Triclinic LiAuS2 from first principles

This crystal was built from LiAuO2 (C2/c) by replacing O by S, then rearranging the Li and Au atoms into a pattern of space group P-1.

How was it computed?
PBE: plane-wave DFT (Quantum ESPRESSO), gave the structure
HSE06@PBE: hybrid DFT (GPAW), at the PBE geometry

Computing times, on virtual CPUs of a shared server
Method | k-points | One run
PBE (Quantum ESPRESSO) | 4×4×4 | 4.7 min on 8 CPUs
HSE06@PBE (GPAW) | 3×2×2 | not given
One run is the wall time to compute the 16-atom cell from scratch, at fixed geometry with those k-points, plus any analysis of its bands, orbitals and charges, which differs between methods.

An atom moved by 1.1 Å as the cell relaxed, so its bonds may not be those that it was built with. The cell's proportions changed by 76% as it relaxed. The formation energy's elemental references include the S8 molecule.

What does the calculation predict?
Band gap (eV): PBE gives 0.95, HSE06@PBE gives 1.76
Formation energy (eV/atom): PBE gives −0.443
Volume per atom (Å³): PBE gives 22.02

In PBE the gap is indirect; the valence edge is mainly S p; the conduction edge is mainly S p and Au d. Local-orbital PBEsol+D3(BJ) in the program SIESTA has no result, as its relaxation didn't settle in 14 steps.

What is known of its stability?
At 0 K, the machine-learned potential SevenNet-l3i5 finds no imaginary vibration in a supercell of 64 atoms.

Where are the atoms?
The crystal is triclinic (P-1). Its primitive cell in fractional coordinates:
a, b, c = 6.667, 6.662, 9.232 Å; α, β, γ = 69.93°, 112.32°, 105.07°
Li 0.0203 0.5122 0.2158
Li 0.9797 0.9878 0.2842
Li 0.5032 0.9189 0.0993
Li 0.4968 0.5811 0.4007
Au 0.061 0.1265 0.6403
Au 0.939 0.3735 0.8597
Au 0.4707 0.4801 0.0004
Au 0.5293 0.0199 0.4996
S 0.2119 0.443 0.7345
S 0.2967 0.8913 0.2723
S 0.1804 0.6433 0.9819
S 0.2667 0.2342 0.4578
S 0.7333 0.2658 0.0422
S 0.8196 0.8567 0.5181
S 0.7033 0.6087 0.2277
S 0.7881 0.057 0.7655